Relaxed structures: Ge2Si

In Ge2Si, every Si atom was replaced by C or Sn. Each began in the structure of Ge2Si, and the atoms and the lattice relaxed within its symmetry.

Ge2Si (P-3m1), relaxed in PBE (GPAW):
{"group": "P-3m1", "cell": {"a": 4.001, "c": 9.814}, "sites": [["Ge", "2c", 0, 0, 0.1266], ["Ge", "2d", "1/3", "2/3", 0.7857], ["Si", "2d", "1/3", "2/3", 0.5375]]}

Ge2C (P-3m1), unstable to distortion according to a learned potential, relaxed in PBE (GPAW):
{"group": "P-3m1", "cell": {"a": 3.716, "c": 8.91}, "sites": [["C", "2d", "1/3", "2/3", 0.5231], ["Ge", "2c", 0, 0, 0.1369], ["Ge", "2d", "1/3", "2/3", 0.7437]]}
